Magnetic moments of Hf6TaCo3C8 (P6/mmm)

The starting structure is that of Ta7Fe3B8 (P6/mmm), with Fe replaced by Co, the Ta on one of its sites replaced by Hf, and B replaced by C.

VASP relaxed the atoms and the lattice in PBE, with PBE PAW potentials (C, Co, Hf_pv, Ta_pv), a 520 eV cutoff, Gaussian smearing of 0.1 eV and 4×4×8 k-points along the computed cell's own vectors. The spins are collinear and spin–orbit coupling is left out, so no moment has an orbital part. An atom's moment is the part within a sphere round it, so the atoms' moments needn't add up to the cell's. In a test, such moments on V to Ni lay typically 0.2 to 0.4 μB from measured ordered moments. In a test, a search of spin orders like the one below ended with antiparallel spins for three in four known antiferromagnets, and with parallel ones for seven in eight ferromagnets.

Computing times, on virtual CPUs of a shared server
Method | k-points | Work | Runs | Total CPU time
PBE (VASP) | 4×4×8 | 1 cell of 18 atoms, relaxed | 4 | 69 min
A total includes any relaxation, mostly from another method's geometry, and further runs for band edges, spin states, other properties or references, whose cells and meshes can differ.

A machine-learned potential finds that the relaxed structure, once disturbed, distorts and gains about 78 meV per atom or more. The PBE formation energy is against the pure elements, each relaxed by the same method, and has no fitted corrections. In a test on known compounds, such values lay typically 0.05 eV per atom from measured enthalpies, and over 0.18 in one case of ten. It doesn't show whether the crystal is stable against other compounds.

The crystal is hexagonal (P6/mmm). Its 18-atom cell in POSCAR format:
Hf6TaCo3C8
1.0
8.195 0 0
-4.0975 7.0971 0
0 0 3.3832
C Co Hf Ta
8 3 6 1
Direct
0.3333 0.6667 0.5
0.6667 0.3333 0.5
0.2085 0 0.5
0.2085 0.2085 0.5
0 0.2085 0.5
0.7915 0 0.5
0.7915 0.7915 0.5
0 0.7915 0.5
0.5 0 0.5
0.5 0.5 0.5
0 0.5 0.5
0.2102 0.4203 0
0.7898 0.2102 0
0.5797 0.7898 0
0.7898 0.5797 0
0.2102 0.7898 0
0.4203 0.2102 0
0 0 0

Spin moments in μB, in the same order of atoms:
PBE: 0.02 0.02 0.02 0.02 0.02 0.02 0.02 0.02 0.94 0.94 0.94 0.00 0.00 0.00 0.00 0.00 0.00 −0.06

Net spin moment of the 18-atom cell: PBE gives 2.93 μB
Formation energy: PBE gives −0.030 eV/atom
Volume: PBE gives 10.93 Å³ per atom

In PBE the state given has parallel spins, and no gap or one of under 0.1 eV. Its spins started with sizes of 2.5 μB on Co. The crystal was first relaxed from a start with parallel spins, and one other pattern of signs was then tried at that geometry. The first state is the one given. The other had antiparallel spins that don't cancel, with a net moment of 1.31 μB for this cell, and lay 4 meV per atom of Co above it. So small a difference leaves the true order open. The relaxation kept the symmetry of the atoms and their starting spins. Any distortions of under 0.02 Å were then averaged out.